Relaxed structures: FeCo5Ga2

One point defect at a time was put into FeCo5Ga2: Fe vacancy; Fe-on-Ga antisite. The perfect cell has 32 atoms. Its lattice was held, and the atoms relaxed.

FeCo5Ga2 (I4/mmm), spin-polarized, relaxed in r2SCAN:
{"group": "I4/mmm", "cell": {"a": 4.045, "c": 11.328}, "sites": [["Co", "2b", 0, 0, 0.5], ["Co", "8g", 0, 0.5, 0.119], ["Fe", "2a", 0, 0, 0], ["Ga", "4e", 0, 0, 0.25]]}

A neutral Fe vacancy in FeCo5Ga2 (I4/mmm), 32-atom cell, spin-polarized, relaxed in r2SCAN:
{"group": "I4/mmm", "cell": {"a": 5.721, "c": 22.656}, "sites": [["Co", "4c", 0, 0.5, 0], ["Co", "4e", 0, 0, 0.2499], ["Co", "16m", 0.2484, 0.2484, 0.0585], ["Co", "16m", 0.2497, 0.2497, 0.3099], ["Fe", "2b", 0, 0, 0.5], ["Fe", "4d", 0, 0.5, 0.25], ["Ga", "4e", 0, 0, 0.1224], ["Ga", "4e", 0, 0, 0.3781], ["Ga", "8g", 0, 0.5, 0.1232]]}

A neutral Fe vacancy in FeCo5Ga2 (I4/mmm), 32-atom cell, spin-polarized, relaxed in PBEsol:
{"group": "I4/mmm", "cell": {"a": 5.613, "c": 22.641}, "sites": [["Co", "4c", 0, 0.5, 0], ["Co", "4e", 0, 0, 0.2489], ["Co", "16m", 0.2438, 0.2438, 0.0582], ["Co", "16m", 0.2472, 0.2472, 0.3111], ["Fe", "2b", 0, 0, 0.5], ["Fe", "4d", 0, 0.5, 0.25], ["Ga", "4e", 0, 0, 0.1246], ["Ga", "4e", 0, 0, 0.3795], ["Ga", "8g", 0, 0.5, 0.1233]]}

A neutral Fe-on-Ga antisite in FeCo5Ga2 (I4/mmm), 32-atom cell, spin-polarized, relaxed in r2SCAN:
{"group": "I4mm", "cell": {"a": 5.721, "c": 22.656}, "sites": [["Co", "2a", 0, 0, 0.0002], ["Co", "2a", 0, 0, 0.499], ["Co", "4b", 0, 0.5, 0.2502], ["Co", "8c", 0.2465, 0.2465, 0.6901], ["Co", "8c", 0.2471, 0.2471, 0.5599], ["Co", "8c", 0.2496, 0.2496, 0.3094], ["Co", "8c", 0.2499, 0.2499, 0.9406], ["Fe", "2a", 0, 0, 0.2495], ["Fe", "2a", 0, 0, 0.6248], ["Fe", "2a", 0, 0, 0.7507], ["Fe", "4b", 0, 0.5, 0.0002], ["Ga", "2a", 0, 0, 0.1252], ["Ga", "2a", 0, 0, 0.3751], ["Ga", "2a", 0, 0, 0.875], ["Ga", "4b", 0, 0.5, 0.1249], ["Ga", "4b", 0, 0.5, 0.375]]}

A neutral Fe-on-Ga antisite in FeCo5Ga2 (I4/mmm), 32-atom cell, spin-polarized, relaxed in PBEsol:
{"group": "I4mm", "cell": {"a": 5.613, "c": 22.641}, "sites": [["Co", "2a", 0, 0, 0.0003], ["Co", "2a", 0, 0, 0.5005], ["Co", "4b", 0, 0.5, 0.2496], ["Co", "8c", 0.2467, 0.2467, 0.6889], ["Co", "8c", 0.2485, 0.2485, 0.561], ["Co", "8c", 0.2497, 0.2497, 0.3105], ["Co", "8c", 0.2499, 0.2499, 0.4395], ["Fe", "2a", 0, 0, 0.2496], ["Fe", "2a", 0, 0, 0.6244], ["Fe", "2a", 0, 0, 0.7503], ["Fe", "4b", 0, 0.5, 0.0003], ["Ga", "2a", 0, 0, 0.1254], ["Ga", "2a", 0, 0, 0.375], ["Ga", "2a", 0, 0, 0.8751], ["Ga", "4b", 0, 0.5, 0.125], ["Ga", "4b", 0, 0.5, 0.375]]}
